Relaxed structures: MgCdNF

Hydrostatic pressure was applied to MgCdNF. The atoms and the lattice relaxed at each pressure.

MgCdNF (P3m1), at 1.5 GPa, relaxed in PBEsol (VASP):
{"group": "P3m1", "cell": {"a": 3.489, "c": 5.697}, "sites": [["Cd", "1a", 0, 0, 0.0461], ["F", "1b", "1/3", "2/3", 0.8307], ["Mg", "1b", "1/3", "2/3", 0.4767], ["N", "1a", 0, 0, 0.4071]]}

MgCdNF (P3m1), at 3 GPa, relaxed in PBEsol (VASP):
{"group": "P3m1", "cell": {"a": 3.471, "c": 5.661}, "sites": [["Cd", "1a", 0, 0, 0.0454], ["F", "1b", "1/3", "2/3", 0.8306], ["Mg", "1b", "1/3", "2/3", 0.4766], ["N", "1a", 0, 0, 0.408]]}

MgCdNF (P3m1), at 6 GPa, relaxed in PBEsol (VASP):
{"group": "P3m1", "cell": {"a": 3.438, "c": 5.595}, "sites": [["Cd", "1a", 0, 0, 0.0442], ["F", "1b", "1/3", "2/3", 0.8305], ["Mg", "1b", "1/3", "2/3", 0.4764], ["N", "1a", 0, 0, 0.4096]]}
